Mg2YB6 (Cmmm)

Mg2YB6 was derived from Mg2ScB6 (Cmmm; itself made from MgB2 by substitution) by replacing Sc by Y.

How was it computed?
Structure relaxed by PBEsol in the program VASP. Relaxed separately: the machine-learned potential SevenNet-l3i5.

Computing times, on virtual CPUs of a shared server
Method | k-points | One run
PBEsol (VASP) | 10×9×10 | 3.3 min on 1 CPU
SevenNet-l3i5 | n/a | 1.4 s on 1 CPU
One run is the wall time to compute the 9-atom cell from scratch, at fixed geometry with those k-points, plus any analysis of its bands, orbitals and charges, which differs between methods.

The density of states is a broadened average over interpolated bands, and can be 20% or more from the value at the Fermi level itself.

Where are the atoms?
{"space_group": "Cmmm (No. 65)", "abc_angstrom": [3.149, 16.177, 3.653], "angles": [90, 90, 90], "sites": [["B", "4j", 0, 0.2231, 0.5], ["B", "4j", 0, 0.4408, 0.5], ["B", "4j", 0, 0.1142, 0.5], ["Mg", "4i", 0, 0.3305, 0], ["Y", "2a", 0, 0, 0]]}

What does the calculation predict?
Formation energy (eV/atom): PBEsol gives −0.301, SevenNet-l3i5 gives −0.265
Volume per atom (Å³): PBEsol gives 10.34, SevenNet-l3i5 gives 10.54
Bulk modulus (GPa): SevenNet-l3i5 gives 154
Density of states at E_F (states/eV per atom): PBEsol gives 0.19

It has no band gap in PBEsol, and the states at the Fermi level are mainly B p and Y d.

What is known of its stability?
At 0 K, SevenNet-l3i5 finds no imaginary vibration in a supercell of 72 atoms.